Relaxed structures: Mg4ZnO5

Hydrostatic pressure was applied to Mg4ZnO5. The atoms and the lattice relaxed at each pressure.

Mg4ZnO5 (R-3m), relaxed in AM05 (SIESTA):
{"group": "R-3m", "cell": {"a": 3.008, "c": 36.722}, "sites": [["Mg", "6c", 0, 0, 0.1001], ["Mg", "6c", 0, 0, 0.3], ["O", "3a", 0, 0, 0], ["O", "6c", 0, 0, 0.2006], ["O", "6c", 0, 0, 0.4001], ["Zn", "3b", 0, 0, 0.5]]}

Mg4ZnO5 (R-3m), at 3 GPa, relaxed in r2SCAN (VASP):
{"group": "R-3m", "cell": {"a": 2.963, "c": 36.26}, "sites": [["Mg", "6c", 0, 0, 0.0995], ["Mg", "6c", 0, 0, 0.3002], ["O", "3a", 0, 0, 0], ["O", "6c", 0, 0, 0.2014], ["O", "6c", 0, 0, 0.3996], ["Zn", "3b", 0, 0, 0.5]]}

Mg4ZnO5 (R-3m), at 3 GPa, relaxed in PBEsol (VASP):
{"group": "R-3m", "cell": {"a": 2.971, "c": 36.306}, "sites": [["Mg", "6c", 0, 0, 0.0997], ["Mg", "6c", 0, 0, 0.3001], ["O", "3a", 0, 0, 0], ["O", "6c", 0, 0, 0.2012], ["O", "6c", 0, 0, 0.3998], ["Zn", "3b", 0, 0, 0.5]]}

Mg4ZnO5 (R-3m), at 3 GPa, relaxed in AM05 (SIESTA):
{"group": "R-3m", "cell": {"a": 2.989, "c": 36.502}, "sites": [["Mg", "6c", 0, 0, 0.1001], ["Mg", "6c", 0, 0, 0.3], ["O", "3a", 0, 0, 0], ["O", "6c", 0, 0, 0.2007], ["O", "6c", 0, 0, 0.4], ["Zn", "3b", 0, 0, 0.5]]}

Mg4ZnO5 (R-3m), at 6 GPa, relaxed in r2SCAN (VASP):
{"group": "R-3m", "cell": {"a": 2.947, "c": 36.074}, "sites": [["Mg", "6c", 0, 0, 0.0995], ["Mg", "6c", 0, 0, 0.3002], ["O", "3a", 0, 0, 0], ["O", "6c", 0, 0, 0.2015], ["O", "6c", 0, 0, 0.3996], ["Zn", "3b", 0, 0, 0.5]]}

Mg4ZnO5 (R-3m), at 6 GPa, relaxed in PBEsol (VASP):
{"group": "R-3m", "cell": {"a": 2.955, "c": 36.11}, "sites": [["Mg", "6c", 0, 0, 0.0996], ["Mg", "6c", 0, 0, 0.3001], ["O", "3a", 0, 0, 0], ["O", "6c", 0, 0, 0.2013], ["O", "6c", 0, 0, 0.3997], ["Zn", "3b", 0, 0, 0.5]]}

Mg4ZnO5 (R-3m), at 6 GPa, relaxed in AM05 (SIESTA):
{"group": "R-3m", "cell": {"a": 2.973, "c": 36.291}, "sites": [["Mg", "6c", 0, 0, 0.1], ["Mg", "6c", 0, 0, 0.3], ["O", "3a", 0, 0, 0], ["O", "6c", 0, 0, 0.2007], ["O", "6c", 0, 0, 0.4], ["Zn", "3b", 0, 0, 0.5]]}

Mg4ZnO5 (R-3m), at 12 GPa, relaxed in r2SCAN (VASP):
{"group": "R-3m", "cell": {"a": 2.92, "c": 35.734}, "sites": [["Mg", "6c", 0, 0, 0.0994], ["Mg", "6c", 0, 0, 0.3002], ["O", "3a", 0, 0, 0], ["O", "6c", 0, 0, 0.2015], ["O", "6c", 0, 0, 0.3996], ["Zn", "3b", 0, 0, 0.5]]}

Mg4ZnO5 (R-3m), at 12 GPa, relaxed in PBEsol (VASP):
{"group": "R-3m", "cell": {"a": 2.926, "c": 35.759}, "sites": [["Mg", "6c", 0, 0, 0.0996], ["Mg", "6c", 0, 0, 0.3002], ["O", "3a", 0, 0, 0], ["O", "6c", 0, 0, 0.2014], ["O", "6c", 0, 0, 0.3997], ["Zn", "3b", 0, 0, 0.5]]}

Mg4ZnO5 (R-3m), at 12 GPa, relaxed in AM05 (SIESTA):
{"group": "R-3m", "cell": {"a": 2.94, "c": 35.9}, "sites": [["Mg", "6c", 0, 0, 0.0999], ["Mg", "6c", 0, 0, 0.3], ["O", "3a", 0, 0, 0], ["O", "6c", 0, 0, 0.2009], ["O", "6c", 0, 0, 0.3999], ["Zn", "3b", 0, 0, 0.5]]}
